Relaxed structures: In6Ga12As3BiSb14

A second Bi atom was put on Sb sites at different distances from the first, in Bi-doped In2Ga4AsSb5. All runs used one cell of 36 atoms, in which the atoms and the lattice relaxed.

In6Ga12As3BiSb14 (P31m), relaxed in r2SCAN:
{"group": "P31m", "cell": {"a": 7.571, "c": 21.768}, "sites": [["As", "1a", 0, 0, 0.9552], ["As", "2b", "1/3", "2/3", 0.9563], ["Bi", "1a", 0, 0, 0.6179], ["Ga", "1a", 0, 0, 0.168], ["Ga", "1a", 0, 0, 0.4926], ["Ga", "1a", 0, 0, 0.8415], ["Ga", "2b", "1/3", "2/3", 0.1674], ["Ga", "2b", "1/3", "2/3", 0.4952], ["Ga", "2b", "1/3", "2/3", 0.8429], ["Ga", "3c", 0, 0.6658, 0.3311], ["In", "3c", 0, 0.6604, 0.6717], ["In", "3c", 0, 0.6673, 0.9961], ["Sb", "1a", 0, 0, 0.2909], ["Sb", "2b", "1/3", "2/3", 0.2902], ["Sb", "2b", "1/3", "2/3", 0.6176], ["Sb", "3c", 0, 0.6654, 0.8014], ["Sb", "3c", 0, 0.6654, 0.454], ["Sb", "3c", 0, 0.6671, 0.127]]}

In6Ga12As3BiSb14 (P31m), relaxed in PBEsol:
{"group": "P31m", "cell": {"a": 7.55, "c": 21.617}, "sites": [["As", "1a", 0, 0, 0.956], ["As", "2b", "1/3", "2/3", 0.9572], ["Bi", "1a", 0, 0, 0.6172], ["Ga", "1a", 0, 0, 0.1678], ["Ga", "1a", 0, 0, 0.4913], ["Ga", "1a", 0, 0, 0.8418], ["Ga", "2b", "1/3", "2/3", 0.1669], ["Ga", "2b", "1/3", "2/3", 0.4945], ["Ga", "2b", "1/3", "2/3", 0.8433], ["Ga", "3c", 0, 0.6657, 0.3302], ["In", "3c", 0, 0.6604, 0.6724], ["In", "3c", 0, 0.6674, 0.9963], ["Sb", "1a", 0, 0, 0.2911], ["Sb", "2b", "1/3", "2/3", 0.2901], ["Sb", "2b", "1/3", "2/3", 0.6174], ["Sb", "3c", 0, 0.6651, 0.4536], ["Sb", "3c", 0, 0.6654, 0.8021], ["Sb", "3c", 0, 0.6672, 0.1273]]}

In6Ga12As3Bi2Sb13 (Cm), close pair, relaxed in r2SCAN:
{"group": "Cm", "cell": {"a": 7.588, "b": 13.141, "c": 21.8, "beta": 90.01}, "sites": [["As", "2a", 0.4994, 0.5, 0.9553], ["As", "4b", 0.0002, 0.3336, 0.9563], ["Bi", "2a", 0.0015, 0, 0.6186], ["Bi", "2a", 0.1656, 0.5, 0.4543], ["Ga", "2a", 0.0009, 0, 0.1674], ["Ga", "2a", 0.0077, 0, 0.4936], ["Ga", "2a", 0.166, 0.5, 0.3285], ["Ga", "2a", 0.4991, 0.5, 0.8417], ["Ga", "4b", 0.0003, 0.3337, 0.843], ["Ga", "4b", 0.1672, 0.1671, 0.3308], ["Ga", "4b", 0.4966, 0.1704, 0.4964], ["Ga", "4b", 0.4996, 0.1671, 0.1667], ["In", "2a", 0.1601, 0.5, 0.6709], ["In", "2a", 0.1673, 0.5, 0.9963], ["In", "4b", 0.1663, 0.1663, 0.9956], ["In", "4b", 0.1694, 0.1697, 0.6729], ["Sb", "2a", 0.0012, 0, 0.2902], ["Sb", "2a", 0.1653, 0.5, 0.8009], ["Sb", "2a", 0.1672, 0.5, 0.1272], ["Sb", "4b", 0.1665, 0.1664, 0.1264], ["Sb", "4b", 0.1672, 0.1673, 0.8022], ["Sb", "4b", 0.1677, 0.1674, 0.4539], ["Sb", "4b", 0.4987, 0.1677, 0.6185], ["Sb", "4b", 0.4996, 0.1672, 0.2894]]}

In6Ga12As3Bi2Sb13 (Cm), close pair, relaxed in PBEsol:
{"group": "Cm", "cell": {"a": 7.566, "b": 13.105, "c": 21.651, "beta": 90.01}, "sites": [["As", "2a", 0.4993, 0.5, 0.956], ["As", "4b", 0.0002, 0.3337, 0.9572], ["Bi", "2a", 0.0018, 0, 0.6183], ["Bi", "2a", 0.1654, 0.5, 0.4537], ["Ga", "2a", 0.001, 0, 0.167], ["Ga", "2a", 0.0077, 0, 0.4926], ["Ga", "2a", 0.1659, 0.5, 0.3272], ["Ga", "2a", 0.4989, 0.5, 0.842], ["Ga", "4b", 0.0004, 0.3338, 0.8434], ["Ga", "4b", 0.1673, 0.1672, 0.3299], ["Ga", "4b", 0.4967, 0.1703, 0.4958], ["Ga", "4b", 0.4996, 0.1671, 0.1661], ["In", "2a", 0.16, 0.5, 0.6715], ["In", "2a", 0.1674, 0.5, 0.9966], ["In", "4b", 0.1662, 0.1663, 0.9956], ["In", "4b", 0.1695, 0.1697, 0.6738], ["Sb", "2a", 0.0014, 0, 0.2903], ["Sb", "2a", 0.1653, 0.5, 0.8014], ["Sb", "2a", 0.1673, 0.5, 0.1275], ["Sb", "4b", 0.1664, 0.1664, 0.1266], ["Sb", "4b", 0.1672, 0.1673, 0.803], ["Sb", "4b", 0.1679, 0.1675, 0.4535], ["Sb", "4b", 0.4985, 0.1679, 0.6184], ["Sb", "4b", 0.4995, 0.1673, 0.2893]]}

In6Ga12As3Bi2Sb13 (P31m), middle pair, relaxed in r2SCAN:
{"group": "P31m", "cell": {"a": 7.586, "c": 21.802}, "sites": [["As", "1a", 0, 0, 0.9554], ["As", "2b", "1/3", "2/3", 0.9556], ["Bi", "1a", 0, 0, 0.291], ["Bi", "1a", 0, 0, 0.6174], ["Ga", "1a", 0, 0, 0.1652], ["Ga", "1a", 0, 0, 0.492], ["Ga", "1a", 0, 0, 0.8418], ["Ga", "2b", "1/3", "2/3", 0.1672], ["Ga", "2b", "1/3", "2/3", 0.4965], ["Ga", "2b", "1/3", "2/3", 0.8424], ["Ga", "3c", 0, 0.6586, 0.3321], ["In", "3c", 0, 0.6616, 0.6719], ["In", "3c", 0, 0.6664, 0.9954], ["Sb", "2b", "1/3", "2/3", 0.2901], ["Sb", "2b", "1/3", "2/3", 0.6186], ["Sb", "3c", 0, 0.6638, 0.4548], ["Sb", "3c", 0, 0.6658, 0.1263], ["Sb", "3c", 0, 0.666, 0.8014]]}

In6Ga12As3Bi2Sb13 (P31m), middle pair, relaxed in PBEsol:
{"group": "P31m", "cell": {"a": 7.566, "c": 21.654}, "sites": [["As", "1a", 0, 0, 0.9562], ["As", "2b", "1/3", "2/3", 0.9564], ["Bi", "1a", 0, 0, 0.291], ["Bi", "1a", 0, 0, 0.6167], ["Ga", "1a", 0, 0, 0.1647], ["Ga", "1a", 0, 0, 0.4907], ["Ga", "1a", 0, 0, 0.8422], ["Ga", "2b", "1/3", "2/3", 0.1666], ["Ga", "2b", "1/3", "2/3", 0.496], ["Ga", "2b", "1/3", "2/3", 0.8426], ["Ga", "3c", 0, 0.6584, 0.3314], ["In", "3c", 0, 0.6619, 0.6726], ["In", "3c", 0, 0.6664, 0.9955], ["Sb", "2b", "1/3", "2/3", 0.2899], ["Sb", "2b", "1/3", "2/3", 0.6186], ["Sb", "3c", 0, 0.6633, 0.4546], ["Sb", "3c", 0, 0.6659, 0.1265], ["Sb", "3c", 0, 0.6661, 0.802]]}

In6Ga12As3Bi2Sb13 (P3), far pair, relaxed in r2SCAN:
{"group": "P3", "cell": {"a": 7.587, "c": 21.801}, "sites": [["As", "1a", 0, 0, 0.9546], ["As", "1b", "1/3", "2/3", 0.9565], ["As", "1c", "2/3", "1/3", 0.9556], ["Bi", "1a", 0, 0, 0.6189], ["Bi", "1b", "1/3", "2/3", 0.2902], ["Ga", "1a", 0, 0, 0.1679], ["Ga", "1a", 0, 0, 0.4939], ["Ga", "1a", 0, 0, 0.841], ["Ga", "1b", "1/3", "2/3", 0.1645], ["Ga", "1b", "1/3", "2/3", 0.4947], ["Ga", "1b", "1/3", "2/3", 0.8432], ["Ga", "1c", "2/3", "1/3", 0.1672], ["Ga", "1c", "2/3", "1/3", 0.4965], ["Ga", "1c", "2/3", "1/3", 0.8424], ["Ga", "3d", 0.3341, 0.327, 0.3321], ["In", "3d", 0.0012, 0.6604, 0.6718], ["In", "3d", 0.3327, 0.3318, 0.9955], ["Sb", "1a", 0, 0, 0.2908], ["Sb", "1b", "1/3", "2/3", 0.6171], ["Sb", "1c", "2/3", "1/3", 0.2901], ["Sb", "1c", "2/3", "1/3", 0.6186], ["Sb", "3d", 0.0006, 0.6654, 0.8014], ["Sb", "3d", 0.3329, 0.3316, 0.1263], ["Sb", "3d", 0.3346, 0.333, 0.4548]]}

In6Ga12As3Bi2Sb13 (P3), far pair, relaxed in PBEsol:
{"group": "P3", "cell": {"a": 7.565, "c": 21.652}, "sites": [["As", "1a", 0, 0, 0.9552], ["As", "1b", "1/3", "2/3", 0.9574], ["As", "1c", "2/3", "1/3", 0.9564], ["Bi", "1a", 0, 0, 0.6185], ["Bi", "1b", "1/3", "2/3", 0.2899], ["Ga", "1a", 0, 0, 0.1675], ["Ga", "1a", 0, 0, 0.4929], ["Ga", "1a", 0, 0, 0.8411], ["Ga", "1b", "1/3", "2/3", 0.1637], ["Ga", "1b", "1/3", "2/3", 0.4939], ["Ga", "1b", "1/3", "2/3", 0.8436], ["Ga", "1c", "2/3", "1/3", 0.1666], ["Ga", "1c", "2/3", "1/3", 0.4959], ["Ga", "1c", "2/3", "1/3", 0.8426], ["Ga", "3d", 0.3343, 0.3272, 0.3314], ["In", "3d", 0.0014, 0.6603, 0.6726], ["In", "3d", 0.3326, 0.3316, 0.9955], ["Sb", "1a", 0, 0, 0.2909], ["Sb", "1b", "1/3", "2/3", 0.6169], ["Sb", "1c", "2/3", "1/3", 0.2899], ["Sb", "1c", "2/3", "1/3", 0.6185], ["Sb", "3d", 0.0007, 0.6654, 0.8021], ["Sb", "3d", 0.3328, 0.3313, 0.1264], ["Sb", "3d", 0.3349, 0.3332, 0.4546]]}
